BaSr5Zr6O18 (P-6m2)

This crystal was built from BaTiO3 (C2221) by replacing Ti by Zr, then replacing 83.3% of the Ba by Sr in an ordered pattern.

How was it computed?
The geometry is from HSE06 (our DFT code, 420 eV cutoff) under symmetry constraints. Values from r2SCAN (our DFT code) and the machine-learned potential MACE-MPA-0 follow a separate relaxation.

Computing times, on virtual CPUs of a shared AMD EPYC server
Method | k-points | One run
HSE06 (our DFT code) | 3×3×1 | 66 s on 2 CPUs
r2SCAN (our DFT code) | 4×4×2 | 87 s on 1 CPU
TASK (VASP) | 4×4×2 | not given
N12-SX (VASP) | 3×3×1 | not given
MACE-MPA-0 | n/a | under 1 s on 1 CPU
One run is the wall time to compute the 30-atom cell from scratch, at fixed geometry with those k-points, plus any analysis of its bands, orbitals and charges, which differs between methods. Semilocal runs correct the energies, forces and stresses of HSE06 (our DFT code) for a coarse k-mesh, and a single run's time leaves them out.

A machine-learned potential finds that this structure, once disturbed, distorts and gains at least 42 meV per atom. The HSE06 k-mesh is coarse, which can put its gap about 0.05 eV off.

Where are the atoms?
data_BaSr5Zr6O18
_symmetry_space_group_name_H-M 'P-6m2'
_symmetry_Int_Tables_number 187
_cell_length_a 5.911
_cell_length_b 5.911
_cell_length_c 14.72
_cell_angle_alpha 90
_cell_angle_beta 90
_cell_angle_gamma 120
loop_
_atom_site_label
_atom_site_fract_x
_atom_site_fract_y
_atom_site_fract_z
O1 0.0179 0.5089 0.5
O2 0.5094 0.0187 0
O3 0.3233 0.1617 0.1657
O4 0.1603 0.3206 0.3372
Zr1 0 0 0.2513
Zr2 0.6667 0.3333 0.1008
Zr3 0.3333 0.6667 0.4002
Sr1 0 0 0.5
Ba1 0 0 0
Sr2 0.6667 0.3333 0.3756
Sr3 0.3333 0.6667 0.1252

What does the calculation predict?
Band gap (eV): HSE06 gives 4.92, r2SCAN gives 3.88
Formation energy (eV/atom): HSE06 gives −3.313, r2SCAN gives −3.484, MACE-MPA-0 gives −3.298
Volume per atom (Å³): HSE06 gives 14.85, r2SCAN gives 14.94, MACE-MPA-0 gives 15.47
Harmonic-mean electron mass (m_e): r2SCAN gives 0.658
Harmonic-mean hole mass (m_e): r2SCAN gives 1.82

In HSE06 the gap is direct.

What is known of its stability?
At 0 K, HSE06 finds it unstable, with imaginary vibration at the zone centre (down to 168i cm⁻¹).